Crystal record: Rh5NiAl6 (Cmmm)

Rh5NiAl6 was modelled from Rh5PtAl6 (Cmmm) by replacing Pt by Ni.

Method
The DFT code relaxed the cell in r2SCAN, with the DFT code's soft PAW datasets, plane waves to 500 eV, Gaussian smearing of 0.1 eV. A copy was also relaxed with the hybrid HSE06 and PBEsol.

Computing times, on virtual CPUs of a shared AMD EPYC server
Method | k-points | One run
r2SCAN | 8×8×5 | 71 s on 1 CPU
PBEsol | 8×8×5 | 47 s on 1 CPU
r2SCAN+rVV10 | 8×8×5 | 43 s on 1 CPU
HSE06 | 8×8×5 | 52 s on 8 CPUs
HSE12 | 8×8×5 | 63 s on 8 CPUs
One run is the wall time to compute the 12-atom cell from scratch, at fixed geometry with those k-points, plus any analysis of its bands, orbitals and charges, which differs between methods.

The properties listed below are for a state with no moment on Ni. HSE06 tends to make a metal's bands too wide and its moments too large, so a GGA is often nearer to measurement. The density of states is a broadened average over interpolated bands, and can be 20% or more from the value at the Fermi level itself.

Structure
The crystal is orthorhombic (Cmmm). Its primitive cell in extended XYZ format, in Å:
12
Lattice="2.0993 -6.2972 0 2.0993 6.2972 0 0 0 5.9068" pbc="T T T"
Al 2.099 0 1.508
Al 2.099 0 4.399
Al 2.099 -4.22 1.493
Al 2.099 4.22 4.413
Al 2.099 4.22 1.493
Al 2.099 -4.22 4.413
Rh 0 0 0
Rh 2.099 -2.093 0
Rh 2.099 2.093 0
Rh 2.099 -2.087 2.953
Rh 2.099 2.087 2.953
Ni 0 0 2.953

Properties
Property | Method and value
Formation energy (eV/atom) | r2SCAN gives −1.062, HSE06 gives −1.225, PBEsol gives −0.998
Volume per atom (Å³) | r2SCAN gives 13.01, HSE06 gives 12.91, PBEsol gives 12.95
Bulk modulus (GPa) | r2SCAN gives 207, PBEsol gives 204
Density of states within 0.4 eV of E_F (states/eV per atom) | r2SCAN gives 0.38, HSE06 gives 0.27, PBEsol gives 0.40
Shear modulus (GPa) | r2SCAN gives 87, PBEsol gives 80
Debye temperature from elasticity (K) | r2SCAN gives 472, PBEsol gives 453

It has no band gap in r2SCAN, and the states at the Fermi level are mainly Rh d and Al p. It has none in HSE06 or HSE12 either. The machine-learned potential SevenNet-l3i5 disagrees on the shear modulus, giving 44 GPa.

Stability
At 0 K, PBEsol finds no imaginary vibration at the zone centre.